Relaxed structures: Mo2Re2S7Se

In Mo2Re2S7Se, every Mo atom was replaced by W or Pt. Each began in the structure of Mo2Re2S7Se, and the atoms and the lattice relaxed within its symmetry.

Pt2Re2S7Se (P3m1), spin-polarized, unstable to distortion according to a learned potential, relaxed in PBE+D3(BJ) (VASP):
{"group": "P3m1", "cell": {"a": 3.296, "c": 22.948}, "sites": [["Pt", "1b", "1/3", "2/3", 0.3745], ["Pt", "1b", "1/3", "2/3", 0.8764], ["Re", "1c", "2/3", "1/3", 0.1255], ["Re", "1c", "2/3", "1/3", 0.6276], ["S", "1b", "1/3", "2/3", 0.0614], ["S", "1b", "1/3", "2/3", 0.1898], ["S", "1b", "1/3", "2/3", 0.6905], ["S", "1c", "2/3", "1/3", 0.3082], ["S", "1c", "2/3", "1/3", 0.4392], ["S", "1c", "2/3", "1/3", 0.8113], ["S", "1c", "2/3", "1/3", 0.9418], ["Se", "1b", "1/3", "2/3", 0.5537]]}
